Relaxed structures: VPd3

In VPd3, one Pd atom in 24 was replaced by Co, Ni or Pt. All runs used one cell of 32 atoms, in which the atoms and the lattice relaxed.

Co substituting for Pd in VPd3 (Pm-3m), 1 in 24, spin-polarized, relaxed in r2SCAN:
{"group": "P4/mmm", "cell": {"a": 7.783, "c": 7.65}, "sites": [["Co", "1a", 0, 0, 0], ["Pd", "1b", 0, 0, 0.5], ["Pd", "1c", 0.5, 0.5, 0], ["Pd", "1d", 0.5, 0.5, 0.5], ["Pd", "2e", 0, 0.5, 0.5], ["Pd", "2f", 0, 0.5, 0], ["Pd", "8s", 0, 0.2475, 0.2421], ["Pd", "8t", 0.2499, 0.5, 0.2483], ["V", "4j", 0.2505, 0.2505, 0], ["V", "4k", 0.25, 0.25, 0.5]]}

Co substituting for Pd in VPd3 (Pm-3m), 1 in 24, spin-polarized, relaxed in PBEsol (doubtful):
{"group": "P4/mmm", "cell": {"a": 7.655, "c": 7.652}, "sites": [["Co", "1a", 0, 0, 0], ["Pd", "1b", 0, 0, 0.5], ["Pd", "1c", 0.5, 0.5, 0], ["Pd", "1d", 0.5, 0.5, 0.5], ["Pd", "2e", 0, 0.5, 0.5], ["Pd", "2f", 0, 0.5, 0], ["Pd", "8s", 0, 0.2467, 0.2451], ["Pd", "8t", 0.2496, 0.5, 0.2498], ["V", "4j", 0.2457, 0.2457, 0], ["V", "4k", 0.2508, 0.2508, 0.5]]}

Ni substituting for Pd in VPd3 (Pm-3m), 1 in 24, spin-polarized, relaxed in PBEsol:
{"group": "P4/mmm", "cell": {"a": 7.661, "c": 7.638}, "sites": [["Ni", "1a", 0, 0, 0], ["Pd", "1b", 0, 0, 0.5], ["Pd", "1c", 0.5, 0.5, 0], ["Pd", "1d", 0.5, 0.5, 0.5], ["Pd", "2e", 0, 0.5, 0.5], ["Pd", "2f", 0, 0.5, 0], ["Pd", "8s", 0, 0.247, 0.2444], ["Pd", "8t", 0.2495, 0.5, 0.2498], ["V", "4j", 0.247, 0.247, 0], ["V", "4k", 0.2504, 0.2504, 0.5]]}

Pt substituting for Pd in VPd3 (Pm-3m), 1 in 24, spin-polarized, relaxed in r2SCAN:
{"group": "P4/mmm", "cell": {"a": 7.748, "c": 7.767}, "sites": [["Pd", "1b", 0, 0, 0.5], ["Pd", "1c", 0.5, 0.5, 0], ["Pd", "1d", 0.5, 0.5, 0.5], ["Pd", "2e", 0, 0.5, 0.5], ["Pd", "2f", 0, 0.5, 0], ["Pd", "8s", 0, 0.2502, 0.2508], ["Pd", "8t", 0.2501, 0.5, 0.2496], ["Pt", "1a", 0, 0, 0], ["V", "4j", 0.2487, 0.2487, 0], ["V", "4k", 0.2506, 0.2506, 0.5]]}

Pt substituting for Pd in VPd3 (Pm-3m), 1 in 24, spin-polarized, relaxed in PBEsol:
{"group": "P4/mmm", "cell": {"a": 7.672, "c": 7.691}, "sites": [["Pd", "1b", 0, 0, 0.5], ["Pd", "1c", 0.5, 0.5, 0], ["Pd", "1d", 0.5, 0.5, 0.5], ["Pd", "2e", 0, 0.5, 0.5], ["Pd", "2f", 0, 0.5, 0], ["Pd", "8s", 0, 0.2501, 0.2509], ["Pd", "8t", 0.2501, 0.5, 0.2499], ["Pt", "1a", 0, 0, 0], ["V", "4j", 0.249, 0.249, 0], ["V", "4k", 0.2505, 0.2505, 0.5]]}
